Relaxed structures: Ca2Pd2Cd

In Ca2Pd2Cd, every Cd atom was replaced by Li, Mg or Sn. Each began in the structure of Ca2Pd2Cd, and the atoms and the lattice relaxed within its symmetry.

Ca2Pd2Cd (Immm), relaxed in r2SCAN (our DFT code):
{"group": "Immm", "cell": {"a": 4.471, "b": 5.887, "c": 8.596}, "sites": [["Ca", "4i", 0, 0, 0.2987], ["Cd", "2b", 0, 0.5, 0.5], ["Pd", "4g", 0, 0.2694, 0]]}

Ca2Pd2Cd (Immm), relaxed in r2SCAN+D3(BJ)-ATM (our DFT code):
{"group": "Immm", "cell": {"a": 4.458, "b": 5.862, "c": 8.525}, "sites": [["Ca", "4i", 0, 0, 0.2986], ["Cd", "2b", 0, 0.5, 0.5], ["Pd", "4g", 0, 0.2694, 0]]}

Ca2Pd2Cd (Immm), relaxed in r2SCAN-L (VASP):
{"group": "Immm", "cell": {"a": 4.491, "b": 5.94, "c": 8.584}, "sites": [["Ca", "4i", 0, 0, 0.2983], ["Cd", "2b", 0, 0.5, 0.5], ["Pd", "4g", 0, 0.2711, 0]]}

Ca2Pd2Cd (Immm), relaxed in HISS (our DFT code):
{"group": "Immm", "cell": {"a": 4.489, "b": 5.971, "c": 8.668}, "sites": [["Ca", "4i", 0, 0, 0.2986], ["Cd", "2b", 0, 0.5, 0.5], ["Pd", "4g", 0, 0.268, 0]]}

Ca2Pd2Cd (Immm), relaxed in HSE06 (our DFT code):
{"group": "Immm", "cell": {"a": 4.488, "b": 5.953, "c": 8.661}, "sites": [["Ca", "4i", 0, 0, 0.2985], ["Cd", "2b", 0, 0.5, 0.5], ["Pd", "4g", 0, 0.2693, 0]]}

Ca2Pd2Cd (Immm), relaxed in vdW-DF-cx (SIESTA):
{"group": "Immm", "cell": {"a": 4.466, "b": 5.839, "c": 8.445}, "sites": [["Ca", "4i", 0, 0, 0.2976], ["Cd", "2b", 0, 0.5, 0.5], ["Pd", "4g", 0, 0.2717, 0]]}

Ca2Pd2Li (Immm), relaxed in PBEsol (our DFT code):
{"group": "Immm", "cell": {"a": 4.217, "b": 5.707, "c": 8.662}, "sites": [["Ca", "4i", 0, 0, 0.3013], ["Li", "2b", 0, 0.5, 0.5], ["Pd", "4g", 0, 0.2591, 0]]}

Ca2Pd2Li (Immm), relaxed in r2SCAN+D3(BJ)-ATM (our DFT code):
{"group": "Immm", "cell": {"a": 4.211, "b": 5.762, "c": 8.678}, "sites": [["Ca", "4i", 0, 0, 0.3013], ["Li", "2b", 0, 0.5, 0.5], ["Pd", "4g", 0, 0.2587, 0]]}

Ca2Pd2Li (Immm), relaxed in HISS (our DFT code):
{"group": "Immm", "cell": {"a": 4.225, "b": 5.919, "c": 8.824}, "sites": [["Ca", "4i", 0, 0, 0.3012], ["Li", "2b", 0, 0.5, 0.5], ["Pd", "4g", 0, 0.2586, 0]]}

Ca2Pd2Li (Immm), relaxed in HSE06 (our DFT code):
{"group": "Immm", "cell": {"a": 4.231, "b": 5.864, "c": 8.815}, "sites": [["Ca", "4i", 0, 0, 0.3013], ["Li", "2b", 0, 0.5, 0.5], ["Pd", "4g", 0, 0.2585, 0]]}

Ca2Pd2Li (Immm), relaxed in vdW-DF-cx (SIESTA):
{"group": "Immm", "cell": {"a": 4.206, "b": 5.749, "c": 8.662}, "sites": [["Ca", "4i", 0, 0, 0.3006], ["Li", "2b", 0, 0.5, 0.5], ["Pd", "4g", 0, 0.2608, 0]]}

Ca2Pd2Mg (Immm), relaxed in r2SCAN+D3(BJ)-ATM (our DFT code):
{"group": "Immm", "cell": {"a": 4.293, "b": 5.879, "c": 8.827}, "sites": [["Ca", "4i", 0, 0, 0.3004], ["Mg", "2b", 0, 0.5, 0.5], ["Pd", "4g", 0, 0.2647, 0]]}

Ca2Pd2Mg (Immm), relaxed in HISS (our DFT code):
{"group": "Immm", "cell": {"a": 4.316, "b": 5.983, "c": 8.993}, "sites": [["Ca", "4i", 0, 0, 0.3012], ["Mg", "2b", 0, 0.5, 0.5], ["Pd", "4g", 0, 0.2618, 0]]}

Ca2Pd2Mg (Immm), relaxed in HSE06 (our DFT code):
{"group": "Immm", "cell": {"a": 4.322, "b": 5.954, "c": 8.96}, "sites": [["Ca", "4i", 0, 0, 0.3008], ["Mg", "2b", 0, 0.5, 0.5], ["Pd", "4g", 0, 0.263, 0]]}

Ca2Pd2Mg (Immm), relaxed in vdW-DF-cx (SIESTA):
{"group": "Immm", "cell": {"a": 4.306, "b": 5.872, "c": 8.77}, "sites": [["Ca", "4i", 0, 0, 0.2993], ["Mg", "2b", 0, 0.5, 0.5], ["Pd", "4g", 0, 0.2681, 0]]}

Ca2Pd2Sn (Immm), relaxed in PBEsol (our DFT code):
{"group": "Immm", "cell": {"a": 4.466, "b": 5.683, "c": 8.779}, "sites": [["Ca", "4i", 0, 0, 0.2992], ["Pd", "4g", 0, 0.2629, 0], ["Sn", "2b", 0, 0.5, 0.5]]}

Ca2Pd2Sn (Immm), relaxed in r2SCAN+D3(BJ)-ATM (our DFT code):
{"group": "Immm", "cell": {"a": 4.482, "b": 5.713, "c": 8.796}, "sites": [["Ca", "4i", 0, 0, 0.2986], ["Pd", "4g", 0, 0.2632, 0], ["Sn", "2b", 0, 0.5, 0.5]]}

Ca2Pd2Sn (Immm), relaxed in r2SCAN-L (VASP):
{"group": "Immm", "cell": {"a": 4.52, "b": 5.767, "c": 8.839}, "sites": [["Ca", "4i", 0, 0, 0.2988], ["Pd", "4g", 0, 0.2639, 0], ["Sn", "2b", 0, 0.5, 0.5]]}

Ca2Pd2Sn (Immm), relaxed in HISS (our DFT code):
{"group": "Immm", "cell": {"a": 4.491, "b": 5.775, "c": 8.948}, "sites": [["Ca", "4i", 0, 0, 0.2999], ["Pd", "4g", 0, 0.2585, 0], ["Sn", "2b", 0, 0.5, 0.5]]}

Ca2Pd2Sn (Immm), relaxed in HSE06 (our DFT code):
{"group": "Immm", "cell": {"a": 4.489, "b": 5.768, "c": 8.952}, "sites": [["Ca", "4i", 0, 0, 0.2998], ["Pd", "4g", 0, 0.2602, 0], ["Sn", "2b", 0, 0.5, 0.5]]}

Ca2Pd2Sn (Immm), relaxed in vdW-DF-cx (SIESTA):
{"group": "Immm", "cell": {"a": 4.506, "b": 5.734, "c": 8.685}, "sites": [["Ca", "4i", 0, 0, 0.2977], ["Pd", "4g", 0, 0.2671, 0], ["Sn", "2b", 0, 0.5, 0.5]]}
